Computed properties of WRe2S2Se4 (Cm)

This crystal was derived from WMo2S2Se4 (Cm; itself made from MoSe2 by substitution) by replacing Mo by Re.

How was it computed?
r2SCAN+D3(BJ): meta-GGA DFT (our DFT code), gave the structure
HSE06+D3(BJ): hybrid DFT (our DFT code), relaxed for itself
rVV10: plane-wave DFT (our DFT code), relaxed for itself

Computing times, on virtual CPUs of a shared AMD EPYC server
Method | k-points | One run
r2SCAN+D3(BJ) (our DFT code) | 9×4×9 | 3.8 min on 1 CPU
rVV10 (our DFT code) | 9×4×9 | 2.3 min on 1 CPU
r2SCAN (our DFT code) | 9×4×9 | 2.2 min on 1 CPU
MS0 (VASP) | 9×4×9 | not given
B3LYP (our DFT code) | 5×3×5 | 89 s on 2 CPUs
HSE06+D3(BJ) (our DFT code) | 9×4×9 | 81 s on 8 CPUs
One run is the wall time to compute the 9-atom cell from scratch, at fixed geometry with those k-points, plus any analysis of its bands, orbitals and charges, which differs between methods.

Spin-orbit coupling is left out of the properties listed below, though the crystal holds Re and W. The formation energy's elemental references include the S8 molecule. HSE06+D3(BJ) (our DFT code): In tests on layered crystals, this functional made a layer's own lattice about 1% too small, and put the layers about 3% too close.

Where are the atoms?
data_WRe2S2Se4
_symmetry_space_group_name_H-M 'Cm'
_symmetry_Int_Tables_number 8
_cell_length_a 16.043
_cell_length_b 3.154
_cell_length_c 7.509
_cell_angle_alpha 90
_cell_angle_beta 111.06
_cell_angle_gamma 90
loop_
_atom_site_label
_atom_site_fract_x
_atom_site_fract_y
_atom_site_fract_z
S1 0.3929 0 0.0292
S2 0.5017 0 0.7619
Se1 0.7296 0 0.6895
Se2 0.8333 0 0.4351
Se3 0.0462 0 0.3664
Se4 0.1683 0 0.0635
Re1 0.2058 0 0.4113
Re2 0.902 0 0.8046
W1 0.5529 0 0.1069

What is known of its stability?
At 0 K, r2SCAN+D3(BJ) finds no imaginary vibration at the zone centre, though the machine-learned potential PET-OMat-S+D3(BJ) finds it unstable, with imaginary vibration in a supercell of 36 atoms (down to 41i cm⁻¹).

What does the calculation predict?
Property | r2SCAN+D3(BJ) | HSE06+D3(BJ) | rVV10
Band gap (eV) | 0.21 | 0.54 | 0.05
Formation energy (eV/atom) | −0.474 | −0.500 | −0.350
Volume per atom (Å³) | 19.70 | 18.28 | 20.43
Bulk modulus (GPa) | n/a | n/a | 50

The hybrid B3LYP in our DFT code disagrees on the band gap, giving 1.10 eV.